Relaxed structures from a DFT study of B on Se's site in GeAsSe (Pnna)

They can include metastable forms and reference structures, such as a clean host or a free molecule. Learned potentials proposed many of the starting structures, and made any amorphous part.

A periodic cell (As16BGe16Se15, charge -1), relaxed in r2SCAN+rVV10:
48
Lattice="10.1717 0 0 0 10.1885 0 0 0 11.9088" pbc="T T T"
As 3.251 5.764 1.306
Se 5.418 8.777 1.398
Se 2.179 1.524 1.493
Se 7.316 1.596 1.488
As 9.782 4.225 1.496
Se 0.388 8.351 1.478
As 4.837 3.954 1.639
As 8.018 5.968 1.612
Ge 1.371 5.322 2.835
Ge 4.042 7.528 2.859
Ge 1.236 10.106 2.921
Ge 6.213 0.154 3.048
Ge 8.789 2.595 3.067
Ge 3.577 2.535 3.225
Ge 6.398 5.021 3.192
B 0.853 7.265 3.325
Ge 9 7.513 3.292
As 2.283 8.44 4.343
As 9.763 0.851 4.499
As 7.941 9.333 4.526
Se 2.125 3.886 4.589
Se 5.425 6.653 4.604
As 4.65 0.963 4.659
Se 7.541 3.701 4.769
Se 4.681 3.505 7.281
Se 9.835 3.516 7.305
Se 2.867 6.66 7.306
Se 8.011 6.67 7.274
As 2.141 0.894 7.516
As 7.212 0.899 7.509
As 0.399 9.313 7.501
As 5.477 9.307 7.507
Ge 3.793 5.084 8.808
Ge 8.887 5.085 8.789
Ge 6.595 7.652 8.937
Ge 1.048 2.55 8.988
Ge 6.103 2.56 8.951
Ge 1.479 7.658 8.959
Ge 3.812 0.019 9.122
Ge 8.887 0.008 9.101
As 2.103 4.25 10.43
As 7.178 4.256 10.38
As 0.368 5.99 10.383
As 5.467 6.016 10.378
Se 4.683 1.628 10.626
Se 9.763 1.598 10.62
Se 2.87 8.645 10.621
Se 8.005 8.602 10.607

A periodic cell (As16BGe16Se15, charge +1), relaxed in r2SCAN+rVV10:
48
Lattice="10.1717 0 0 0 10.1885 0 0 0 11.9088" pbc="T T T"
Se 7.351 1.566 1.349
As 3.154 5.842 1.332
Se 5.516 8.659 1.279
Se 2.011 1.466 1.401
As 4.723 3.982 1.521
As 9.806 4.217 1.495
As 7.936 5.941 1.52
Se 0.468 8.237 1.637
Ge 6.296 0.069 2.83
Ge 4.108 7.579 2.85
Ge 1.415 5.189 2.931
Ge 3.447 2.502 3.022
Ge 8.761 2.552 3.009
Ge 1.262 10.1 3.009
Ge 6.319 4.945 3.116
B 0.408 6.902 3.175
Ge 8.677 7.508 3.279
As 2.992 9.145 4.442
As 4.586 0.852 4.463
As 9.74 0.852 4.519
Se 2.131 3.724 4.621
Se 5.45 6.6 4.571
As 7.873 9.398 4.557
Se 7.342 3.505 4.671
Se 4.739 3.53 7.335
Se 9.779 3.523 7.311
Se 2.877 6.692 7.251
Se 7.951 6.667 7.269
As 2.178 0.948 7.524
As 0.431 9.371 7.5
As 5.489 9.366 7.545
As 7.222 0.953 7.572
Ge 3.791 5.139 8.775
Ge 8.874 5.121 8.79
Ge 1.493 7.678 8.92
Ge 6.597 7.689 8.947
Ge 1.043 2.583 8.97
Ge 6.116 2.587 9.048
Ge 3.807 0.038 9.148
Ge 8.92 0.031 9.11
As 0.374 6.029 10.35
As 2.103 4.29 10.383
As 7.206 4.309 10.446
As 5.461 6.043 10.363
Se 9.795 1.618 10.624
Se 2.888 8.613 10.607
Se 8.042 8.617 10.6
Se 4.683 1.609 10.679

A periodic cell (As16BGe16Se15, charge -2, atomic moments summing to 0.5 μB), relaxed in r2SCAN+rVV10:
48
Lattice="10.1717 0 0 0 10.1885 0 0 0 11.9088" pbc="T T T"
Se 2.27 1.553 1.316
Se 5.583 8.712 1.349
As 3.16 5.839 1.436
Se 0.149 8.625 1.369
Se 7.401 1.685 1.462
As 4.917 4.146 1.591
As 9.916 4.375 1.807
As 8.201 6.108 1.944
Ge 1.241 10.17 2.745
Ge 4.111 7.601 2.844
Ge 6.493 0.057 2.937
Ge 3.706 2.512 2.989
Ge 8.797 2.646 3.158
Ge 6.439 5.097 3.315
Ge 1.538 5.366 3.26
Ge 9.476 7.642 3.448
As 2.515 8.774 4.275
As 4.764 0.891 4.469
As 9.902 0.932 4.492
B 1.125 7.111 4.452
Se 2.334 3.56 4.605
As 8.129 9.384 4.57
Se 5.37 6.698 4.677
Se 7.29 3.488 4.815
Se 1.734 6.365 6.289
Se 7.963 6.6 7.236
Se 9.709 3.35 7.353
Se 4.613 3.547 7.396
As 2.143 0.946 7.495
As 0.352 9.426 7.463
As 5.532 9.372 7.471
As 7.227 0.989 7.559
Ge 1.406 7.441 8.475
Ge 3.587 5.384 8.628
Ge 8.826 5.02 8.779
Ge 6.567 7.639 8.882
Ge 1.065 2.558 9.024
Ge 6.031 2.591 9.024
Ge 3.813 10.183 9.034
Ge 8.899 0.045 9.123
As 0.353 6.002 10.235
Se 2.888 8.384 10.217
As 5.404 6.02 10.287
As 2.095 4.29 10.398
As 7.131 4.294 10.418
Se 7.998 8.578 10.536
Se 4.673 1.507 10.662
Se 9.831 1.56 10.682

A periodic cell (As16BGe16Se15, atomic moments summing to 0.5 μB), relaxed in r2SCAN+rVV10:
48
Lattice="10.1717 0 0 0 10.1885 0 0 0 11.9088" pbc="T T T"
As 3.192 5.805 1.29
Se 7.429 1.537 1.37
Se 5.388 8.767 1.358
Se 2.176 1.504 1.477
Se 0.378 8.334 1.535
As 4.81 4.021 1.554
As 9.784 4.251 1.573
As 8.034 5.987 1.72
Ge 6.331 0.109 2.896
Ge 1.382 5.342 2.908
Ge 4.027 7.533 2.854
Ge 1.214 10.118 2.937
Ge 3.561 2.599 3.111
Ge 8.763 2.564 3.057
Ge 6.342 5.016 3.191
B 0.877 7.292 3.392
Ge 9.02 7.521 3.394
As 2.326 8.498 4.371
As 9.758 0.862 4.527
As 4.765 1.038 4.535
As 7.923 9.362 4.548
Se 2.175 3.858 4.597
Se 5.384 6.645 4.609
Se 7.296 3.481 4.716
Se 4.732 3.516 7.32
Se 9.804 3.505 7.27
Se 2.88 6.672 7.306
Se 7.985 6.661 7.268
As 2.158 0.883 7.502
As 0.402 9.312 7.502
As 5.472 9.324 7.545
As 7.216 0.908 7.563
Ge 3.795 5.097 8.804
Ge 8.885 5.079 8.772
Ge 1.052 2.553 8.936
Ge 6.592 7.653 8.943
Ge 6.109 2.553 9.018
Ge 1.476 7.652 8.958
Ge 8.911 0.002 9.123
Ge 3.792 0.018 9.151
As 2.1 4.239 10.396
As 7.194 4.275 10.402
As 0.366 5.977 10.368
As 5.463 6.018 10.378
Se 9.809 1.607 10.607
Se 2.85 8.632 10.638
Se 8.019 8.589 10.61
Se 4.66 1.62 10.663

A periodic cell (As16BGe16Se15, charge +1), relaxed in r2SCAN+rVV10:
48
Lattice="10.1717 0 0 0 10.1885 0 0 0 11.9088" pbc="T T T"
Se 5.692 8.651 1.123
Se 2.059 1.689 1.221
As 3.202 5.638 1.164
Se 7.382 1.548 1.438
As 4.882 3.897 1.524
Se 0.429 8.184 1.552
As 9.809 4.276 1.703
As 8.072 6.015 1.894
Ge 4.192 7.459 2.465
Ge 1.064 0.1 2.597
Ge 6.342 10.145 2.857
Ge 3.521 2.433 3.021
Ge 1.517 5.322 2.98
Ge 8.711 2.586 3.145
Ge 6.309 4.96 3.235
B 1.005 7.308 3.415
Ge 9.124 7.504 3.564
As 2.651 8.89 3.746
As 4.442 0.565 4.453
As 9.82 0.841 4.476
Se 5.269 6.699 4.473
Se 2.267 3.746 4.596
As 7.963 9.374 4.582
Se 7.167 3.395 4.774
Se 9.791 3.501 7.212
Se 7.944 6.634 7.171
Se 2.868 6.698 7.199
Se 4.755 3.499 7.301
As 0.453 9.348 7.437
As 2.206 0.914 7.471
As 7.242 0.958 7.535
As 5.51 9.368 7.508
Ge 3.813 5.141 8.708
Ge 8.887 5.1 8.701
Ge 1.063 2.581 8.872
Ge 1.496 7.67 8.886
Ge 6.624 7.673 8.875
Ge 8.951 0.023 9.046
Ge 6.139 2.583 9.023
Ge 3.828 0.036 9.122
As 2.121 4.273 10.293
As 0.378 5.997 10.288
As 5.464 6.062 10.314
As 7.212 4.335 10.377
Se 8.127 8.557 10.51
Se 9.833 1.617 10.551
Se 2.893 8.61 10.575
Se 4.703 1.615 10.652

A periodic cell (As16BGe16Se15, charge -2, atomic moments summing to 0.5 μB), relaxed in r2SCAN+rVV10:
48
Lattice="10.1717 0 0 0 10.1885 0 0 0 11.9088" pbc="T T T"
Se 7.159 1.644 1.287
Se 5.309 8.582 1.31
Se 2.096 1.552 1.384
Se 0.322 8.514 1.387
As 7.965 5.892 1.495
As 4.501 4.257 1.622
As 9.805 4.213 1.667
As 2.743 5.967 1.784
Ge 6.251 0.019 2.756
Ge 1.167 10.15 2.866
Ge 8.609 2.525 2.97
Ge 9.009 7.55 3.019
Ge 3.461 2.555 3.064
Ge 6.277 5.095 3.119
Ge 3.969 7.654 3.06
Ge 1.069 5.175 3.491
As 9.621 0.82 4.434
As 7.854 9.271 4.351
As 4.633 0.889 4.452
B 10.051 6.526 4.46
As 2.87 9.326 4.47
Se 7.168 3.487 4.62
Se 5.475 6.705 4.666
Se 2.067 3.45 4.763
Se 9.412 6.861 6.191
Se 4.744 3.467 7.337
Se 2.972 6.66 7.268
Se 9.783 3.349 7.356
As 7.273 0.86 7.54
As 5.601 9.223 7.535
As 0.57 9.457 7.483
As 2.319 0.982 7.638
Ge 8.782 5.285 8.448
Ge 6.913 7.337 8.685
Ge 3.852 5.091 8.814
Ge 1.53 7.674 8.881
Ge 6.197 2.525 8.999
Ge 1.069 2.562 9.043
Ge 8.987 10.186 9.101
Ge 3.966 10.106 9.157
As 0.289 6.021 10.185
As 7.309 4.233 10.321
As 5.572 5.956 10.329
As 2.07 4.347 10.377
Se 8.108 8.494 10.477
Se 2.918 8.56 10.607
Se 4.798 1.546 10.665
Se 9.868 1.52 10.697

A periodic cell (As16BGe16Se15, charge -3), relaxed in r2SCAN+rVV10:
48
Lattice="10.1717 0 0 0 10.1885 0 0 0 11.9088" pbc="T T T"
Se 7.148 1.67 1.286
Se 0.326 8.549 1.333
Se 5.299 8.626 1.296
Se 2.137 1.543 1.385
As 7.997 5.881 1.428
As 4.57 4.237 1.595
As 9.845 4.223 1.645
As 2.806 5.939 1.731
Ge 6.29 0.017 2.771
Ge 1.204 10.125 2.848
Ge 8.646 2.525 2.948
Ge 9.059 7.53 2.969
Ge 3.994 7.635 3.024
Ge 3.51 2.547 3.069
Ge 6.342 5.086 3.091
Ge 1.134 5.189 3.455
As 7.911 9.241 4.348
As 9.659 0.811 4.408
B 10.13 6.556 4.405
As 4.642 0.851 4.467
As 2.884 9.281 4.464
Se 7.231 3.496 4.616
Se 5.492 6.681 4.633
Se 2.089 3.438 4.751
Se 9.516 6.872 6.141
Se 9.796 3.212 7.348
Se 2.973 6.713 7.266
Se 4.705 3.478 7.392
As 0.474 9.486 7.547
As 7.23 0.881 7.609
As 5.583 9.223 7.624
As 2.278 0.952 7.679
Ge 8.653 5.203 8.262
Ge 3.843 5.161 8.83
Ge 6.953 7.409 8.753
Ge 1.447 7.659 8.852
Ge 6.13 2.525 9.075
Ge 1.073 2.562 9.063
Ge 8.93 0.04 9.211
Ge 3.913 10.07 9.191
As 0.163 5.972 10.048
As 7.289 4.246 10.328
As 2.02 4.406 10.357
As 5.559 6.015 10.357
Se 2.837 8.508 10.616
Se 8.026 8.602 10.634
Se 4.729 1.504 10.72
Se 9.892 1.558 10.76

A periodic cell (As32BGe32Se31, charge -3), relaxed in r2SCAN+rVV10:
96
Lattice="10.1717 10.1885 0 10.1717 -10.1885 0 10.1717 0 -11.9088" pbc="T T T"
Se 15.576 -1.581 -10.61
Se 20.711 -1.598 -10.605
Se 25.809 -1.594 -10.596
Se 12.374 1.577 -10.564
Se 22.559 1.585 -10.571
Se 27.646 1.587 -10.589
Se 17.394 1.656 -10.645
Se 20.752 8.57 -10.591
As 18.225 -4.261 -10.435
As 19.98 4.215 -10.388
As 14.807 4.262 -10.35
As 18.225 5.954 -10.407
As 14.876 -5.98 -10.338
As 20.064 -5.953 -10.281
As 13.144 -4.222 -10.328
As 23.201 -4.216 -10.224
Ge 11.492 -0.034 -9.087
Ge 16.549 0.014 -9.144
Ge 21.608 -0.019 -9.109
Ge 26.723 0 -9.106
Ge 18.853 2.537 -8.982
Ge 18.908 -7.637 -8.936
Ge 19.317 -2.619 -8.927
Ge 14.241 -2.543 -8.892
Ge 24.401 -2.54 -8.913
Ge 23.955 2.545 -8.901
Ge 13.759 2.571 -8.884
Ge 19.306 7.628 -8.949
Ge 16.588 -5.088 -8.783
Ge 16.539 5.103 -8.796
Ge 21.624 5.085 -8.748
Ge 21.567 -4.988 -8.496
B 20.403 -3.627 -7.53
As 8.057 -0.876 -7.508
As 13.164 -0.862 -7.451
As 18.185 -0.904 -7.54
As 23.287 -0.871 -7.496
As 9.813 0.859 -7.507
As 14.904 0.885 -7.498
As 19.919 0.857 -7.536
As 25.056 0.866 -7.483
Se 17.458 -6.701 -7.281
Se 10.536 -3.51 -7.26
Se 15.701 -3.499 -7.262
Se 17.474 3.526 -7.301
Se 15.695 6.711 -7.272
Se 12.337 3.462 -7.194
Se 22.542 3.509 -7.243
Se 19.754 -3.349 -5.802
Se 14.911 3.49 -4.668
Se 13.201 6.745 -4.713
Se 8.004 -3.516 -4.601
Se 13.102 -3.537 -4.596
Se 9.748 3.152 -4.641
Se 20.065 3.541 -4.604
Se 14.942 -6.686 -4.54
As 10.616 -0.888 -4.371
As 15.789 -0.946 -4.361
As 20.811 -0.707 -4.406
As 12.399 0.804 -4.354
As 17.439 0.869 -4.402
As 5.497 -0.864 -4.332
As 7.256 0.88 -4.327
As 22.592 0.982 -4.325
Ge 8.698 5.188 -3.704
Ge 17.192 -2.736 -3.175
Ge 13.979 5.104 -3.209
Ge 8.937 -5.091 -3.106
Ge 14.117 -5.028 -3.051
Ge 11.65 7.647 -3.122
Ge 11.243 2.481 -2.975
Ge 16.321 2.536 -2.998
Ge 11.308 -7.56 -2.905
Ge 6.587 -2.555 -2.941
Ge 11.71 -2.544 -2.939
Ge 6.201 2.563 -2.86
Ge 14.116 -0.082 -2.801
Ge 8.957 0 -2.757
Ge 19.116 0.068 -2.751
Ge 3.841 0 -2.722
As 10.382 5.945 -1.912
As 12.211 4.32 -1.666
As 7.384 4.252 -1.6
As 15.642 5.936 -1.561
As 12.392 -5.895 -1.474
As 10.603 -4.196 -1.501
As 15.826 -4.139 -1.548
As 17.404 4.208 -1.541
Se 2.844 -1.638 -1.355
Se 9.854 -8.495 -1.273
Se 8.016 -1.607 -1.289
Se 13.132 -1.615 -1.279
Se 18.199 -1.502 -1.287
Se 14.905 1.607 -1.321
Se 9.933 1.497 -1.222
Se 4.757 1.576 -1.225

A periodic cell (As32BGe32Se31, charge -1), relaxed in r2SCAN+rVV10:
96
Lattice="10.1717 10.1885 0 10.1717 -10.1885 0 10.1717 0 -11.9088" pbc="T T T"
As 23.56 -4.35 -10.688
Se 15.59 -1.592 -10.551
Se 25.801 -1.421 -10.557
Se 17.512 1.476 -10.594
Se 12.335 1.584 -10.599
Se 20.709 8.579 -10.609
As 19.909 -5.907 -10.471
Se 20.671 -1.83 -10.458
Se 22.61 1.475 -10.465
Se 27.582 1.688 -10.472
As 15.017 4.048 -10.431
As 18.238 5.941 -10.38
As 13.153 -4.301 -10.291
As 18.156 -4.149 -10.291
As 19.976 4.185 -10.346
As 14.864 -6.08 -10.216
Ge 21.712 -4.859 -9.141
Ge 24.394 -2.641 -9.095
Ge 11.431 -0.01 -9.117
Ge 16.49 0.002 -9.059
Ge 21.598 -0.091 -9.046
Ge 18.935 -7.547 -8.911
Ge 14.199 -2.572 -8.887
Ge 26.63 0.141 -8.918
Ge 18.871 2.512 -8.931
Ge 13.707 2.609 -8.94
Ge 19.278 7.652 -8.936
Ge 16.563 5.058 -8.8
Ge 16.545 -5.112 -8.695
Ge 24 2.436 -8.703
Ge 21.618 5.06 -8.713
B 21.218 -2.929 -8.599
Ge 19.197 -2.673 -8.601
As 22.642 -1.743 -7.61
As 13.086 -0.87 -7.495
As 8.057 -0.845 -7.48
As 9.802 0.902 -7.507
As 14.789 0.922 -7.496
As 19.952 0.865 -7.476
As 18.14 -0.829 -7.4
Se 12.336 3.857 -7.432
Se 15.633 6.678 -7.365
Se 10.512 -3.508 -7.268
As 25.062 0.868 -7.282
Se 17.453 3.483 -7.284
Se 17.709 -6.475 -7.174
Se 15.623 -3.498 -7.216
Se 22.459 3.47 -7.193
Se 14.863 -6.721 -4.707
Se 18.22 -3.526 -4.673
Se 7.972 -3.529 -4.618
Se 13.051 -3.505 -4.641
Se 9.85 3.471 -4.62
Se 14.859 3.482 -4.628
Se 19.931 3.478 -4.646
Se 13.052 6.656 -4.635
As 22.476 0.835 -4.459
As 5.482 -0.916 -4.417
As 10.553 -0.888 -4.361
As 15.638 -0.871 -4.409
As 20.726 -0.907 -4.421
As 7.221 0.838 -4.432
As 12.3 0.855 -4.372
As 17.374 0.886 -4.41
Ge 13.985 -5.118 -3.194
Ge 8.912 5.07 -3.158
Ge 8.881 -5.122 -3.133
Ge 13.962 5.078 -3.134
Ge 11.215 -7.672 -3.021
Ge 6.568 -2.561 -2.954
Ge 11.658 -2.566 -2.952
Ge 16.781 -2.55 -3.031
Ge 6.113 2.535 -3.036
Ge 16.278 2.539 -2.956
Ge 11.651 7.63 -2.974
Ge 11.226 2.522 -2.92
Ge 3.805 -0.01 -2.839
Ge 8.87 -0.005 -2.775
Ge 13.978 -0.018 -2.774
Ge 19.062 -0.002 -2.83
As 12.318 -6.003 -1.585
As 15.662 -4.206 -1.613
As 7.205 4.209 -1.592
As 10.571 -4.259 -1.542
As 12.302 4.221 -1.505
As 17.369 4.217 -1.525
As 10.551 5.968 -1.536
As 15.626 5.967 -1.533
Se 4.704 1.595 -1.353
Se 9.797 -8.604 -1.34
Se 2.885 -1.572 -1.325
Se 7.978 -1.608 -1.286
Se 13.076 -1.613 -1.289
Se 18.15 -1.583 -1.338
Se 9.798 1.567 -1.265
Se 14.874 1.584 -1.284

A periodic cell (As32BGe32Se31, charge +1), relaxed in r2SCAN+rVV10:
96
Lattice="10.1717 10.1885 0 10.1717 -10.1885 0 10.1717 0 -11.9088" pbc="T T T"
Se 25.884 -1.594 -10.671
As 23.526 -4.343 -10.592
Se 15.587 -1.618 -10.58
Se 22.428 1.386 -10.592
Se 17.51 1.468 -10.59
Se 12.318 1.603 -10.578
Se 27.624 1.609 -10.605
Se 20.711 8.547 -10.621
As 19.937 -5.966 -10.444
As 18.056 -4.229 -10.385
As 14.996 4.051 -10.382
As 19.97 4.144 -10.364
As 24.943 4.111 -10.398
As 18.246 5.909 -10.384
As 23.255 5.919 -10.37
Se 20.774 -1.953 -10.321
Ge 24.477 -2.629 -9.059
Ge 11.436 -0.043 -9.133
Ge 16.433 0.009 -9.088
Ge 26.748 -0.022 -9.137
Ge 18.897 -7.639 -8.952
Ge 21.765 -5.013 -9.033
Ge 21.624 -0.101 -8.953
Ge 23.855 2.425 -8.964
Ge 14.179 -2.596 -8.927
Ge 18.876 2.481 -8.922
Ge 13.71 2.569 -8.904
Ge 19.305 7.605 -8.94
Ge 16.429 -5.213 -8.786
B 20.759 -3.29 -8.775
Ge 16.593 5.025 -8.776
Ge 21.601 5.052 -8.752
Ge 18.863 -2.677 -8.66
As 23.38 -1.019 -7.509
As 8.054 -0.885 -7.505
As 13.071 -0.921 -7.501
As 25.041 0.808 -7.531
As 9.799 0.86 -7.525
As 14.77 0.878 -7.477
As 18.055 -0.81 -7.374
As 19.927 0.819 -7.431
Se 17.472 -6.697 -7.283
Se 15.589 -3.59 -7.276
Se 10.532 -3.541 -7.263
Se 17.459 3.436 -7.267
Se 22.487 3.422 -7.287
Se 12.336 3.748 -7.328
Se 15.653 6.63 -7.326
Se 14.882 -6.707 -4.662
Se 13.073 -3.506 -4.662
Se 18.179 -3.526 -4.688
Se 9.794 3.478 -4.662
Se 13.029 6.675 -4.675
Se 7.969 -3.517 -4.636
Se 14.894 3.502 -4.639
Se 19.95 3.485 -4.646
As 5.473 -0.887 -4.402
As 10.558 -0.884 -4.416
As 15.642 -0.866 -4.401
As 20.735 -0.879 -4.421
As 7.215 0.861 -4.411
As 12.303 0.864 -4.42
As 17.379 0.889 -4.387
As 22.488 0.858 -4.422
Ge 8.89 -5.101 -3.154
Ge 13.986 -5.099 -3.183
Ge 8.895 5.08 -3.178
Ge 13.957 5.103 -3.178
Ge 11.222 -7.648 -3.002
Ge 11.663 -2.553 -2.997
Ge 16.77 -2.55 -3.023
Ge 6.579 -2.539 -2.968
Ge 6.124 2.542 -2.987
Ge 11.213 2.541 -2.992
Ge 11.654 7.644 -2.989
Ge 16.279 2.553 -2.944
Ge 3.81 0.001 -2.804
Ge 8.894 -0.001 -2.812
Ge 13.964 0 -2.798
Ge 19.074 0.005 -2.818
As 12.313 -5.967 -1.577
As 10.569 -4.22 -1.567
As 15.662 -4.209 -1.598
As 7.223 4.223 -1.569
As 12.295 4.223 -1.566
As 10.551 5.971 -1.572
As 15.615 5.994 -1.563
As 17.376 4.255 -1.534
Se 9.811 -8.593 -1.331
Se 2.895 -1.593 -1.325
Se 7.997 -1.583 -1.307
Se 13.053 -1.594 -1.318
Se 18.174 -1.604 -1.35
Se 4.708 1.601 -1.316
Se 9.792 1.598 -1.323
Se 14.847 1.599 -1.298

A periodic cell (As32BGe32Se31, charge -2, atomic moments summing to 0.6 μB), relaxed in r2SCAN+rVV10:
96
Lattice="10.1717 10.1885 0 10.1717 -10.1885 0 10.1717 0 -11.9088" pbc="T T T"
Se 15.596 -1.585 -10.607
Se 20.729 -1.604 -10.619
Se 25.806 -1.604 -10.606
Se 12.365 1.588 -10.555
Se 22.569 1.589 -10.603
Se 27.638 1.567 -10.607
Se 17.39 1.672 -10.641
Se 20.748 8.583 -10.586
As 18.216 -4.239 -10.405
As 19.98 4.24 -10.389
As 18.218 5.973 -10.389
As 14.875 -5.96 -10.343
As 20.038 -5.961 -10.275
As 13.14 -4.208 -10.339
As 14.791 4.269 -10.302
As 23.179 -4.214 -10.198
Ge 16.537 0.033 -9.155
Ge 11.476 -0.019 -9.078
Ge 21.616 -0.002 -9.139
Ge 26.718 -0.011 -9.113
Ge 18.853 2.564 -8.986
Ge 18.877 -7.649 -8.942
Ge 19.321 -2.583 -8.935
Ge 14.243 -2.541 -8.895
Ge 24.401 -2.535 -8.91
Ge 13.739 2.572 -8.866
Ge 23.953 2.553 -8.922
Ge 19.31 7.637 -8.938
Ge 16.573 -5.08 -8.772
Ge 16.538 5.118 -8.77
Ge 21.628 5.101 -8.753
Ge 21.535 -5.01 -8.494
As 18.182 -0.872 -7.565
As 19.927 0.875 -7.563
B 20.36 -3.645 -7.524
As 8.044 -0.881 -7.502
As 13.16 -0.861 -7.461
As 23.288 -0.851 -7.517
As 9.787 0.866 -7.499
As 14.898 0.889 -7.502
As 25.054 0.878 -7.495
Se 17.419 -6.723 -7.292
Se 10.545 -3.499 -7.255
Se 15.681 -3.502 -7.25
Se 17.483 3.539 -7.291
Se 22.541 3.512 -7.262
Se 15.677 6.721 -7.254
Se 12.314 3.46 -7.18
Se 19.661 -3.38 -5.814
Se 14.92 3.487 -4.683
Se 13.174 6.728 -4.681
Se 7.991 -3.507 -4.601
Se 13.093 -3.55 -4.598
Se 9.692 3.306 -4.587
Se 20.038 3.542 -4.606
Se 14.945 -6.683 -4.55
As 15.755 -0.957 -4.425
As 10.58 -0.91 -4.376
As 20.862 -0.735 -4.431
As 12.345 0.808 -4.39
As 17.426 0.844 -4.447
As 5.501 -0.858 -4.332
As 7.259 0.885 -4.335
As 22.6 0.99 -4.329
Ge 8.78 5.258 -3.452
Ge 17.066 -2.842 -3.254
Ge 13.992 5.081 -3.205
Ge 8.911 -5.09 -3.109
Ge 14.05 -5.075 -3.057
Ge 11.689 7.666 -3.061
Ge 11.217 2.497 -2.977
Ge 16.327 2.518 -3.018
Ge 11.262 -7.587 -2.909
Ge 6.576 -2.558 -2.933
Ge 11.69 -2.563 -2.948
Ge 6.195 2.558 -2.872
Ge 14.083 -0.081 -2.839
Ge 8.932 -0.022 -2.75
Ge 19.119 0.021 -2.839
Ge 3.852 0.019 -2.723
As 10.502 5.972 -1.75
As 15.77 -4.181 -1.556
As 7.337 4.246 -1.551
As 12.268 4.268 -1.639
As 15.643 5.924 -1.557
As 12.338 -5.924 -1.465
As 10.569 -4.2 -1.501
Se 18.253 -1.67 -1.464
As 17.395 4.187 -1.543
Se 9.813 -8.574 -1.298
Se 2.878 -1.6 -1.321
Se 8.004 -1.621 -1.272
Se 13.121 -1.612 -1.31
Se 14.921 1.566 -1.35
Se 9.907 1.501 -1.241
Se 4.749 1.601 -1.225

A periodic cell (As32BGe32Se31, atomic moments summing to 0.5 μB), relaxed in r2SCAN+rVV10:
96
Lattice="10.1717 10.1885 0 10.1717 -10.1885 0 10.1717 0 -11.9088" pbc="T T T"
As 23.542 -4.345 -10.655
Se 15.606 -1.554 -10.554
Se 25.728 -1.404 -10.582
Se 17.531 1.521 -10.566
Se 12.309 1.632 -10.554
Se 27.674 1.632 -10.59
Se 20.695 8.611 -10.585
Se 22.612 1.446 -10.494
As 19.922 -5.894 -10.401
Se 20.679 -1.836 -10.422
As 15.01 4.063 -10.395
As 18.231 5.962 -10.356
As 14.818 -5.975 -10.334
As 13.1 -4.202 -10.33
As 19.975 4.214 -10.334
As 18.164 -4.148 -10.225
Ge 21.722 -4.84 -9.067
Ge 24.38 -2.648 -9.068
Ge 11.433 0.008 -9.089
Ge 16.488 0.045 -9.053
Ge 26.711 0.118 -9.052
Ge 21.573 -0.073 -9.025
Ge 18.912 -7.589 -8.93
Ge 14.199 -2.528 -8.899
Ge 13.702 2.633 -8.897
Ge 18.879 2.552 -8.896
Ge 19.282 7.663 -8.914
Ge 23.953 2.56 -8.84
Ge 16.562 5.073 -8.77
Ge 16.476 -5.116 -8.725
Ge 21.611 5.12 -8.721
B 21.218 -2.898 -8.559
Ge 19.192 -2.644 -8.551
As 22.653 -1.703 -7.584
As 8.027 -0.836 -7.483
As 13.096 -0.849 -7.479
As 9.785 0.902 -7.486
As 14.791 0.944 -7.472
As 18.128 -0.789 -7.383
As 19.95 0.893 -7.449
As 25.21 1.082 -7.395
Se 12.355 3.883 -7.368
Se 17.439 -6.7 -7.251
Se 15.634 6.706 -7.343
Se 10.523 -3.476 -7.24
Se 15.583 -3.516 -7.227
Se 17.462 3.514 -7.248
Se 22.492 3.518 -7.229
Se 18.189 -3.503 -4.666
Se 19.944 3.5 -4.653
Se 14.883 -6.683 -4.636
Se 7.965 -3.499 -4.636
Se 13.062 -3.487 -4.637
Se 9.799 3.493 -4.636
Se 14.876 3.511 -4.627
Se 13.061 6.693 -4.636
As 5.473 -0.87 -4.385
As 10.557 -0.86 -4.392
As 20.734 -0.871 -4.411
As 15.641 -0.845 -4.403
As 7.216 0.88 -4.385
As 12.306 0.886 -4.397
As 17.38 0.909 -4.393
As 22.487 0.87 -4.425
Ge 8.876 -5.095 -3.155
Ge 13.978 -5.078 -3.154
Ge 8.895 5.097 -3.158
Ge 13.965 5.106 -3.142
Ge 11.215 -7.634 -3.007
Ge 6.574 -2.535 -2.961
Ge 11.652 -2.535 -2.971
Ge 16.765 -2.525 -3.014
Ge 6.12 2.56 -2.96
Ge 11.218 2.559 -2.963
Ge 11.658 7.659 -2.973
Ge 16.285 2.568 -2.947
Ge 3.802 0.021 -2.792
Ge 8.895 0.014 -2.782
Ge 13.974 0.016 -2.782
Ge 19.068 0.02 -2.812
As 12.305 -5.966 -1.562
As 10.558 -4.224 -1.563
As 15.661 -4.178 -1.578
As 10.55 5.989 -1.553
As 7.219 4.249 -1.549
As 12.296 4.242 -1.531
As 17.383 4.249 -1.526
As 15.633 5.991 -1.542
Se 9.819 -8.587 -1.326
Se 2.883 -1.562 -1.304
Se 7.988 -1.58 -1.296
Se 13.043 -1.566 -1.298
Se 18.158 -1.576 -1.332
Se 4.698 1.617 -1.296
Se 9.812 1.601 -1.289
Se 14.871 1.61 -1.284
